Relaxed structures: Mg3NbCo8

One point defect at a time was put into Mg3NbCo8: Co vacancy (site 4 of 4); Nb-on-Co antisite (site 4 of 4). The perfect cell has 36 atoms. Its lattice was held, and the atoms relaxed.

A neutral Co vacancy (site 4 of 4) in Mg3NbCo8 (P3m1), 36-atom cell, spin-polarized, relaxed in r2SCAN:
35
Lattice="0 0 -7.8304 0 -8.3218 0 -7.2069 4.1609 0" pbc="T T T"
Co -1.19 -2.087 -6.462
Co -1.195 -6.24 -6.441
Co -4.802 -4.167 -6.441
Co -6.017 -2.074 -6.418
Co -3.575 -2.075 -6.436
Co -7.194 -0.019 -6.438
Co -2.393 -0.028 -6.436
Co -5.983 2.079 -6.438
Co -3.614 2.087 -6.418
Mg -2.402 -4.162 -4.923
Mg -4.82 0.009 -4.91
Mg -7.206 4.161 -4.923
Co -0.029 -2.757 -4.4
Co -4.816 -2.734 -4.395
Co -2.443 1.377 -4.395
Mg -4.817 -5.525 -3.999
Mg -0.026 -5.549 -3.999
Mg -2.411 -1.382 -4.011
Co -2.4 -5.509 -2.482
Co -6.039 -3.489 -2.482
Co -3.573 -3.46 -2.472
Co -1.185 -3.491 -2.468
Co -1.192 0.664 -2.472
Co -7.178 2.772 -2.468
Co -4.824 -1.314 -2.437
Co -3.677 0.674 -2.437
Nb -2.413 -1.381 -1.063
Nb -0.003 -5.558 -1.032
Nb -4.797 -5.54 -1.032
Co -2.397 -6.931 -0.564
Co -4.805 -2.781 -0.564
Co -7.146 1.352 -0.614
Mg -2.39 -4.157 -0.02
Mg -4.795 -0.006 0
Mg -7.204 4.148 -0.02

A neutral Co vacancy (site 4 of 4) in Mg3NbCo8 (P3m1), 36-atom cell, spin-polarized, relaxed in PBEsol:
35
Lattice="0 0 -7.7459 0 -8.1655 0 -7.0715 4.0827 0" pbc="T T T"
Mg -2.347 -4.079 -7.743
Mg -7.07 4.072 -7.743
Co -1.154 -6.12 -6.367
Co -4.706 -4.106 -6.367
Co -3.5 -2.025 -6.369
Co -1.166 -2.049 -6.377
Co -7.055 -0.034 -6.369
Co -2.354 -0.039 -6.369
Co -5.855 2.044 -6.369
Co -3.553 -6.112 -6.347
Co -5.912 -2.033 -6.347
Mg -2.36 -4.079 -4.874
Mg -4.729 0.008 -4.876
Mg -0.005 0 -4.874
Co -4.729 -2.691 -4.369
Co -0.032 -2.703 -4.369
Co -2.391 1.358 -4.369
Mg -0.021 -5.453 -3.955
Mg -4.717 -5.42 -3.955
Mg -2.37 -1.353 -3.965
Co -2.363 -5.416 -2.435
Co -5.919 -3.411 -2.435
Co -3.473 -3.352 -2.417
Co -1.127 -3.442 -2.434
Co -4.754 -1.278 -2.415
Co -1.19 0.601 -2.417
Co -3.627 0.673 -2.415
Co -7.011 2.696 -2.434
Nb -0.032 -5.479 -1.091
Nb -4.7 -5.398 -1.091
Nb -2.362 -1.358 -1.094
Co -7.015 1.328 -0.569
Co -4.721 -2.705 -0.52
Co -2.375 1.359 -0.52
Mg -4.723 0.005 -0.014

A neutral Nb-on-Co antisite (site 4 of 4) in Mg3NbCo8 (P3m1), 36-atom cell, spin-polarized, relaxed in r2SCAN:
36
Lattice="0 0 -7.8304 0 -8.3218 0 -7.2069 4.1609 0" pbc="T T T"
Mg -4.778 -0.015 -7.812
Co -3.594 -6.221 -6.426
Co -1.168 -6.222 -6.422
Co -4.804 -4.199 -6.422
Co -6.019 -2.099 -6.426
Co -3.595 -2.09 -6.434
Co -1.285 -2.032 -6.435
Co -7.205 -0.018 -6.414
Co -2.39 -0.002 -6.434
Co -5.989 2.088 -6.414
Mg -4.768 -0.021 -4.985
Mg -2.402 -4.149 -4.918
Mg -0.01 -0.006 -4.918
Co -0.057 -2.741 -4.513
Co -4.814 -2.769 -4.431
Co -2.411 1.392 -4.431
Mg -0.034 -5.586 -4.019
Mg -4.788 -5.499 -4.019
Mg -2.423 -1.375 -4.003
Co -1.182 -7.612 -2.467
Co -2.405 -5.498 -2.471
Co -6.05 -3.49 -2.471
Co -3.608 -3.492 -2.467
Co -1.285 -3.457 -2.474
Co -4.764 -1.418 -2.484
Co -0.051 -1.32 -2.474
Nb -5.993 0.686 -2.464
Co -3.556 0.674 -2.484
Nb -2.38 -1.4 -1.075
Nb -4.725 -5.51 -1.014
Nb -7.2 -1.475 -1.014
Co -2.388 -6.933 -0.536
Co -4.799 -2.787 -0.536
Co -0.03 -2.756 -0.472
Mg -2.367 -4.152 -0.009
Mg -7.197 4.126 -0.009

A neutral Nb-on-Co antisite (site 4 of 4) in Mg3NbCo8 (P3m1), 36-atom cell, spin-polarized, relaxed in PBEsol:
36
Lattice="0 0 -7.7459 0 -8.1655 0 -7.0715 4.0827 0" pbc="T T T"
Mg -2.319 -4.064 -7.723
Mg -4.698 -0.009 -7.726
Mg -7.069 4.04 -7.723
Co -3.548 -6.101 -6.358
Co -1.152 -6.132 -6.355
Co -4.695 -4.102 -6.355
Co -5.919 -2.042 -6.358
Co -3.516 -2.033 -6.356
Co -1.223 -2.016 -6.382
Co -7.064 -0.03 -6.355
Co -2.354 -0.022 -6.356
Co -5.863 2.05 -6.355
Mg -4.676 -0.022 -4.958
Mg -2.34 -4.077 -4.875
Mg -7.068 4.065 -4.875
Co -4.715 -2.718 -4.38
Co -0.029 -2.705 -4.444
Co -2.361 1.359 -4.38
Mg -0.038 -5.519 -3.986
Mg -4.668 -5.373 -3.986
Mg -2.37 -1.354 -3.96
Nb -5.891 0.679 -2.487
Co -2.368 -5.413 -2.402
Co -5.925 -3.408 -2.402
Co -3.53 -3.403 -2.437
Co -1.248 -3.422 -2.423
Co -4.734 -1.367 -2.433
Co -0.017 -1.291 -2.423
Co -3.541 0.701 -2.433
Co -1.175 0.676 -2.437
Nb -0.057 -5.564 -1.054
Nb -4.639 -5.334 -1.054
Nb -2.365 -1.357 -1.112
Co -4.709 -2.717 -0.511
Co -7.046 1.346 -0.489
Co -2.358 1.354 -0.511
